Relaxed structures: Ag2In2S3Se

In Ag2In2S3Se, one S atom in 12 (site 1 of 2) was replaced by Cl or Te. All runs used one cell of 32 atoms, in which the atoms and the lattice relaxed.

Ag2In2S3Se (C2), relaxed in r2SCAN (our DFT code):
{"group": "C2", "cell": {"a": 12.893, "b": 5.918, "c": 5.999, "beta": 117.33}, "sites": [["Ag", "4c", 0.1342, 0.9983, 0.8666], ["In", "4c", 0.1253, 0.4837, 0.378], ["S", "2b", 0, 0.2484, 0.5], ["S", "4c", 0.2486, 0.2325, 0.2647], ["Se", "2a", 0, 0.74, 0]]}

Ag2In2S3Se (C2), relaxed in PBEsol (our DFT code):
{"group": "C2", "cell": {"a": 12.855, "b": 5.834, "c": 5.896, "beta": 116.95}, "sites": [["Ag", "4c", 0.1335, 0.9986, 0.8657], ["In", "4c", 0.1255, 0.4833, 0.3782], ["S", "2b", 0, 0.2414, 0.5], ["S", "4c", 0.2487, 0.2327, 0.2573], ["Se", "2a", 0, 0.7469, 0]]}

Ag2In2S3Se (C2), relaxed in AM05 (SIESTA):
{"group": "C2", "cell": {"a": 12.989, "b": 5.873, "c": 5.979, "beta": 117.11}, "sites": [["Ag", "4c", 0.1353, 0.9989, 0.8658], ["In", "4c", 0.1249, 0.4834, 0.3778], ["S", "2b", 0, 0.2412, 0.5], ["S", "4c", 0.2483, 0.2323, 0.2589], ["Se", "2a", 0, 0.7472, 0]]}

Cl substituting for S (site 1 of 2) in Ag2In2S3Se (C2), 1 in 12, relaxed in r2SCAN (our DFT code):
32
Lattice="-2.7415 5.9233 5.3756 -2.7415 -5.9233 5.3756 13.0558 0 -0.0226" pbc="T T T"
Ag 10.937 0.035 0.694
S 2.491 1.396 1.393
In 7.296 -0.013 1.983
Cl 5.157 -1.382 2.677
S -1.371 1.493 2.688
In 9.75 -3.041 3.326
In 3.019 -0.013 3.37
In 9.741 2.898 3.356
S 1.245 4.343 3.94
S 1.222 -1.603 3.975
S 7.823 1.396 3.96
Ag 5.968 3.008 4.594
Ag -0.623 0.035 4.659
Ag 5.99 -3.321 5.003
Se 10.315 -1.502 5.333
Se 3.898 1.423 5.343
Se 3.675 -4.5 5.386
Se -2.742 4.421 5.395
Ag 1.583 2.603 5.726
Ag 1.605 -2.915 6.135
Ag 8.209 -0.005 6.081
S 6.328 -1.58 6.788
S -0.261 1.379 6.828
S 6.351 4.32 6.753
In -2.168 -3.025 7.373
In 4.399 -0.108 7.39
In -2.177 2.882 7.403
S 2.416 -1.461 8.052
S -4.112 1.463 8.063
In 0.432 -0.108 8.714
S 5.092 1.379 9.276
Ag -3.378 -0.005 10.023

Cl substituting for S (site 1 of 2) in Ag2In2S3Se (C2), 1 in 12, relaxed in PBEsol (our DFT code):
32
Lattice="-2.6959 5.8453 5.2877 -2.6959 -5.8453 5.2877 12.9947 0 0.0575" pbc="T T T"
Ag 10.887 0.041 0.759
S 2.51 1.384 1.345
In 7.27 -0.006 2.008
S -1.348 1.433 2.644
Cl 5.149 -1.39 2.673
In 9.725 -2.998 3.341
In 3.028 -0.006 3.337
In 9.714 2.859 3.369
S 1.233 4.288 3.935
S 1.222 -1.577 3.964
S 7.788 1.384 4
Ag -0.588 0.041 4.586
Ag 5.962 2.975 4.571
Ag 5.985 -3.3 4.995
Se 3.686 -4.404 5.338
Se -2.686 -1.441 5.268
Se 3.917 1.441 5.295
Se -2.705 4.404 5.308
Ag 1.618 2.546 5.638
Ag 1.64 -2.871 6.061
Ag 8.223 -0.004 6.054
S 6.37 -1.557 6.698
S -0.206 1.353 6.704
S 6.381 4.269 6.669
In -2.111 -2.987 7.264
In 4.426 -0.115 7.317
In -2.122 2.847 7.292
S -4.044 1.406 7.932
S 2.454 -1.488 7.96
In 0.481 -0.115 8.603
S 5.113 1.353 9.216
Ag -3.316 -0.004 9.866

Cl substituting for S (site 1 of 2) in Ag2In2S3Se (C2), 1 in 12, relaxed in HSE06 (VASP):
32
Lattice="-2.744 5.9667 5.3823 -2.744 -5.9667 5.3823 13.0658 0 -0.0236" pbc="T T T"
Ag 10.994 -0.001 0.703
S 2.491 1.423 1.418
In 7.319 0.001 1.98
Cl 5.161 -1.321 2.679
S -1.372 1.524 2.691
In 9.744 -3.077 3.321
In 3.003 0.001 3.379
In 9.748 2.92 3.35
S 7.831 1.423 3.94
S 1.232 -1.613 3.962
Ag 5.925 3.006 4.615
Ag -0.672 -0.001 4.656
Ag 5.994 -3.306 4.999
Se 10.304 -1.554 5.339
Se 3.705 -4.563 5.371
Se 3.873 1.404 5.37
Se -2.726 4.413 5.402
Ag 1.584 2.661 5.742
Ag 1.652 -2.96 6.126
Ag 8.233 0.003 6.077
S 6.328 -1.577 6.816
S -0.26 1.384 6.833
S 6.346 4.354 6.779
In -2.171 -3.047 7.391
In 4.4 -0.114 7.42
In -2.166 2.89 7.42
S 2.417 -1.466 8.062
S -4.116 1.495 8.074
In 0.434 -0.114 8.703
S -1.494 -1.577 9.308
S 5.094 1.384 9.291
Ag -3.399 0.003 10.046

Cl substituting for S (site 1 of 2) in Ag2In2S3Se (C2), 1 in 12, relaxed in AM05 (SIESTA):
32
Lattice="-2.7363 5.886 5.3526 -2.7363 -5.886 5.3526 13.1578 0 0.0422" pbc="T T T"
Ag 11.008 0.04 0.759
S 2.525 1.394 1.372
In 7.369 -0.017 2.011
Cl 5.211 -1.422 2.697
S -1.368 1.45 2.676
In 9.851 -3.029 3.369
In 3.053 -0.017 3.384
In 9.839 2.885 3.399
S 1.222 -1.605 4.01
S 7.897 1.394 4.023
S 1.257 4.322 3.969
Ag -0.586 0.04 4.636
Ag 6.047 2.983 4.609
Ag 6.067 -3.277 4.999
Se 3.739 -4.43 5.387
Se 10.426 -1.45 5.369
Se 3.947 1.456 5.361
Se -2.741 4.436 5.378
Ag 1.618 2.609 5.749
Ag 1.639 -2.903 6.138
Ag 8.293 -0.001 6.106
S 6.463 4.282 6.737
S 6.428 -1.564 6.779
S -0.225 1.359 6.781
In -2.154 -3.001 7.349
In 4.464 -0.112 7.4
In -2.166 2.857 7.378
S 2.474 -1.5 8.05
S -4.104 1.404 8.029
In 0.485 -0.112 8.7
S 5.174 1.359 9.319
Ag -3.344 -0.001 9.994

Te substituting for S (site 1 of 2) in Ag2In2S3Se (C2), 1 in 12, relaxed in r2SCAN (our DFT code):
32
Lattice="-2.7642 5.9369 5.3865 -2.7642 -5.9369 5.3865 13.0226 0 -0.0952" pbc="T T T"
Ag 10.991 0.018 0.662
S 2.464 1.438 1.424
In 7.216 -0.062 1.952
Te 5.129 -1.72 2.646
S -1.382 1.542 2.693
In 9.683 -3.056 3.223
In 3.043 -0.062 3.339
In 9.705 2.934 3.322
S 7.794 1.438 3.867
S 1.154 -1.567 3.985
Ag -0.732 0.018 4.629
Ag 5.855 2.94 4.604
Ag 6.022 -3.164 4.868
Se 10.188 -1.518 5.241
Se 3.748 -4.51 5.338
Se 3.746 1.427 5.34
Se -2.694 4.419 5.437
Ag 1.473 2.772 5.81
Ag 8.116 0.051 5.997
Ag 1.639 -2.997 6.073
S 6.34 4.369 6.693
S 6.286 -1.546 6.796
S -0.349 1.327 6.81
In -2.211 -3.003 7.355
In 4.322 -0.107 7.354
In -2.189 2.88 7.455
S 2.365 -1.49 8.032
S -4.146 1.482 8.08
In 0.408 -0.107 8.711
S -1.556 -1.546 9.268
S 5.079 1.327 9.254
Ag -3.386 0.051 10.068

Te substituting for S (site 1 of 2) in Ag2In2S3Se (C2), 1 in 12, relaxed in PBEsol (our DFT code):
32
Lattice="-2.7146 5.857 5.2935 -2.7146 -5.857 5.2935 12.9708 0 -0.0003" pbc="T T T"
Ag 10.949 0.014 0.737
S 2.49 1.423 1.378
In 7.2 -0.056 1.985
Te 5.128 -1.73 2.647
S -1.357 1.477 2.647
In 9.663 -3.016 3.249
In 3.056 -0.056 3.308
In 9.689 2.891 3.348
S 7.766 1.423 3.915
S 1.165 -1.546 3.974
Ag -0.693 0.014 4.556
Ag 5.861 2.913 4.58
Ag 6.014 -3.126 4.839
Se 10.189 -1.456 5.243
Se 3.765 -4.411 5.297
Se 3.776 1.446 5.29
Se -2.647 4.401 5.344
Ag 1.528 2.731 5.748
Ag 1.681 -2.944 6.006
Ag 8.141 0.05 5.983
S 6.377 4.311 6.613
S 6.336 -1.528 6.71
S -0.277 1.303 6.677
In -2.148 -2.966 7.239
In 4.362 -0.11 7.282
In -2.122 2.841 7.338
S 2.413 -1.512 7.94
S -4.072 1.424 7.94
In 0.465 -0.11 8.599
S -1.51 -1.528 9.17
S 5.104 1.303 9.203
Ag -3.314 0.05 9.897

Te substituting for S (site 1 of 2) in Ag2In2S3Se (C2), 1 in 12, relaxed in HSE06 (our DFT code):
32
Lattice="-2.7653 5.9671 5.3907 -2.7653 -5.9671 5.3907 13.0459 0 -0.086" pbc="T T T"
Ag 11.036 0.001 0.66
S 2.467 1.447 1.439
In 7.241 -0.057 1.962
Te 5.14 -1.688 2.652
S -1.383 1.557 2.695
In 9.697 -3.077 3.233
In 3.039 -0.057 3.343
In 9.721 2.938 3.319
S 7.813 1.447 3.866
S 1.163 -1.573 3.971
Ag -0.755 0.001 4.645
Ag 5.846 2.954 4.616
Ag 5.988 -3.152 4.86
Se 3.759 -4.561 5.341
Se 10.214 -1.561 5.262
Se 3.756 1.406 5.354
Se -2.699 4.406 5.433
Ag 1.527 2.815 5.836
Ag 8.166 0.037 6.009
Ag 1.669 -3.013 6.079
S 6.352 4.394 6.725
S 6.295 -1.549 6.824
S -0.333 1.353 6.822
In -2.206 -3.029 7.377
In 4.341 -0.104 7.381
In -2.182 2.89 7.463
S 2.375 -1.475 8.043
S -4.148 1.509 8.086
In 0.409 -0.104 8.705
S -1.545 -1.549 9.262
S 5.083 1.353 9.264
Ag -3.416 0.037 10.077

Te substituting for S (site 1 of 2) in Ag2In2S3Se (C2), 1 in 12, relaxed in AM05 (SIESTA):
32
Lattice="-2.7565 5.8908 5.3678 -2.7565 -5.8908 5.3678 13.1085 0 -0.0321" pbc="T T T"
Ag 11.03 0.03 0.724
S 2.502 1.425 1.401
In 7.261 -0.063 1.988
Te 5.176 -1.745 2.668
S -1.378 1.496 2.684
In 9.769 -3.033 3.266
In 3.091 -0.063 3.348
In 9.787 2.914 3.371
S 7.85 1.425 3.934
S 1.179 -1.559 4.018
Ag -0.678 0.03 4.611
Ag 5.934 2.923 4.621
Ag 6.104 -3.145 4.897
Se 10.296 -1.46 5.276
Se 3.795 1.457 5.35
Se 3.801 -4.434 5.354
Se -2.701 4.43 5.427
Ag 1.491 2.746 5.806
Ag 8.197 0.048 6.031
Ag 1.661 -2.968 6.082
S 6.417 4.332 6.686
S 6.379 -1.533 6.79
S -0.309 1.31 6.775
In -2.192 -2.976 7.332
In 4.38 -0.111 7.362
In -2.174 2.857 7.438
S 2.42 -1.526 8.036
S -4.135 1.425 8.052
In 0.459 -0.111 8.709
S -1.54 -1.533 9.281
S 5.148 1.31 9.297
Ag -3.358 0.048 10.04
